Relaxed structures: BiTeCl

In BiTeCl, one Cl atom in 8 was replaced by O, S or Se. All runs used one cell of 24 atoms, in which the atoms and the lattice relaxed.

BiTeCl (P63mc), relaxed in r2SCAN+D3(BJ) (GPAW):
{"group": "P6_3mc", "cell": {"a": 4.257, "c": 12.563}, "sites": [["Bi", "2b", "1/3", "2/3", 0.1376], ["Cl", "2a", 0, 0, 0.0044], ["Te", "2b", "1/3", "2/3", 0.776]]}

BiTeCl (P63mc), relaxed in optB88-vdW (SIESTA):
{"group": "P6_3mc", "cell": {"a": 4.331, "c": 12.472}, "sites": [["Bi", "2b", "1/3", "2/3", 0.8625], ["Cl", "2a", 0, 0, 0.4992], ["Te", "2b", "1/3", "2/3", 0.2202]]}

O substituting for Cl in BiTeCl (P63mc), 1 in 8, spin-polarized, relaxed in PBE+D3(BJ) (VASP):
{"group": "P3m1", "cell": {"a": 8.443, "c": 12.284}, "sites": [["Bi", "1b", "1/3", "2/3", 0.6457], ["Bi", "1c", "2/3", "1/3", 0.135], ["Bi", "3d", 0.1494, 0.2987, 0.1241], ["Bi", "3d", 0.3326, 0.1663, 0.6374], ["Cl", "1a", 0, 0, 0.4985], ["Cl", "3d", 0.012, 0.506, 0.5022], ["Cl", "3d", 0.5046, 0.0091, 0.9939], ["O", "1a", 0, 0, 0.0608], ["Te", "1b", "1/3", "2/3", 0.2588], ["Te", "1c", "2/3", "1/3", 0.7799], ["Te", "3d", 0.1628, 0.3255, 0.7849], ["Te", "3d", 0.3343, 0.1671, 0.2795]]}

S substituting for Cl in BiTeCl (P63mc), 1 in 8, spin-polarized, relaxed in PBE+D3(BJ) (VASP):
{"group": "P3m1", "cell": {"a": 8.458, "c": 12.376}, "sites": [["Bi", "1b", "1/3", "2/3", 0.643], ["Bi", "1c", "2/3", "1/3", 0.1365], ["Bi", "3d", 0.1596, 0.3193, 0.1321], ["Bi", "3d", 0.3332, 0.1666, 0.639], ["Cl", "1a", 0, 0, 0.5016], ["Cl", "3d", 0.0039, 0.502, 0.5025], ["Cl", "3d", 0.5022, 0.0044, 0.998], ["S", "1a", 0, 0, 0.0057], ["Te", "1b", "1/3", "2/3", 0.2729], ["Te", "1c", "2/3", "1/3", 0.7812], ["Te", "3d", 0.1649, 0.3298, 0.7836], ["Te", "3d", 0.3326, 0.1663, 0.2794]]}

Se substituting for Cl in BiTeCl (P63mc), 1 in 8, spin-polarized, relaxed in PBE+D3(BJ) (VASP):
{"group": "P3m1", "cell": {"a": 8.463, "c": 12.426}, "sites": [["Bi", "1b", "1/3", "2/3", 0.6405], ["Bi", "1c", "2/3", "1/3", 0.1369], ["Bi", "3d", 0.1618, 0.3236, 0.1344], ["Bi", "3d", 0.3335, 0.1667, 0.6392], ["Cl", "1a", 0, 0, 0.5027], ["Cl", "3d", 0.0009, 0.5004, 0.5026], ["Cl", "3d", 0.5009, 0.0017, 0.9998], ["Se", "1a", 0, 0, 0.993], ["Te", "1b", "1/3", "2/3", 0.277], ["Te", "1c", "2/3", "1/3", 0.7813], ["Te", "3d", 0.166, 0.3321, 0.7822], ["Te", "3d", 0.3333, 0.1666, 0.2796]]}

Se substituting for Cl in BiTeCl (P63mc), 1 in 8, spin-polarized, relaxed in r2SCAN+D3(BJ) (GPAW):
{"group": "P3m1", "cell": {"a": 8.488, "c": 12.606}, "sites": [["Bi", "1b", "1/3", "2/3", 0.6394], ["Bi", "1c", "2/3", "1/3", 0.1366], ["Bi", "3d", 0.1614, 0.3227, 0.1356], ["Bi", "3d", 0.3334, 0.1667, 0.6388], ["Cl", "1a", 0, 0, 0.5057], ["Cl", "3d", 0.0012, 0.5006, 0.5052], ["Cl", "3d", 0.5014, 0.0028, 0.0034], ["Se", "1a", 0, 0, 0.0004], ["Te", "1b", "1/3", "2/3", 0.2749], ["Te", "1c", "2/3", "1/3", 0.7771], ["Te", "3d", 0.1664, 0.3329, 0.7775], ["Te", "3d", 0.3336, 0.1668, 0.2764]]}

Se substituting for Cl in BiTeCl (P63mc), 1 in 8, spin-polarized, relaxed in optB88-vdW (SIESTA):
{"group": "P3m1", "cell": {"a": 8.644, "c": 12.505}, "sites": [["Bi", "1b", "1/3", "2/3", 0.6391], ["Bi", "1c", "2/3", "1/3", 0.1375], ["Bi", "3d", 0.1625, 0.325, 0.1355], ["Bi", "3d", 0.3336, 0.1668, 0.6385], ["Cl", "1a", 0, 0, 0.502], ["Cl", "3d", 0.0007, 0.5003, 0.5017], ["Cl", "3d", 0.5006, 0.0011, 0.0001], ["Se", "1a", 0, 0, 0.9941], ["Te", "1b", "1/3", "2/3", 0.2788], ["Te", "1c", "2/3", "1/3", 0.7811], ["Te", "3d", 0.1664, 0.3328, 0.7813], ["Te", "3d", 0.3336, 0.1668, 0.2804]]}
